Computed properties of Au6InSn (P4/mmm)

Au6InSn was built from Ag6InSn (P4/mmm; itself made from Ag3In by substitution) by replacing Ag by Au.

Method
VASP relaxed the cell in PBE, with PBE PAW potentials (In_d, Sn_d, Au), a 500 eV cutoff, Gaussian smearing of 0.1 eV. A copy was also relaxed with the machine-learned potential MACE-MPA-0.

Computing times, on virtual CPUs of a shared server
Method | k-points | One run
PBE (VASP) | 9×9×5 | 3.6 min on 1 CPU
rSCAN (VASP) | 9×9×5 | 3.7 min on 2 CPUs
MACE-MPA-0 | n/a | under 1 s on 1 CPU
One run is the wall time to compute the 8-atom cell from scratch, at fixed geometry with those k-points, plus any analysis of its bands, orbitals and charges, which differs between methods.

A machine-learned potential finds that this structure, once disturbed, distorts and gains at least 34 meV per atom. The density of states is a broadened average over interpolated bands, and can be 20% or more from the value at the Fermi level itself.

Properties
Method | Formation energy (eV/atom) | Volume per atom (Å³) | Density of states at E_F (states/eV per atom) | Highest phonon at Γ (cm⁻¹)
PBE | −0.058 | 19.28 | 0.33 | n/a
MACE-MPA-0 | −0.063 | 19.31 | n/a | 115

It has no band gap in PBE. Local-orbital PBEsol in the program SIESTA disagrees on the highest TO phonon at Γ, giving 153 cm⁻¹.

Stability
At 0 K, local-orbital PBEsol in the program SIESTA finds no imaginary vibration at the zone centre, though MACE-MPA-0 finds almost no stiffness against one strain.

Structure
The crystal is tetragonal (P4/mmm). Its primitive cell in POSCAR format:
Au6InSn
1.0
-4.2534 0 0
0 -4.2534 0
0 0 8.5252
Au In Sn
6 1 1
Direct
0 0.5 0.7463
0.5 0 0.7463
0.5 0.5 0
0 0.5 0.2537
0.5 0 0.2537
0.5 0.5 0.5
0 0 0.5
0 0 0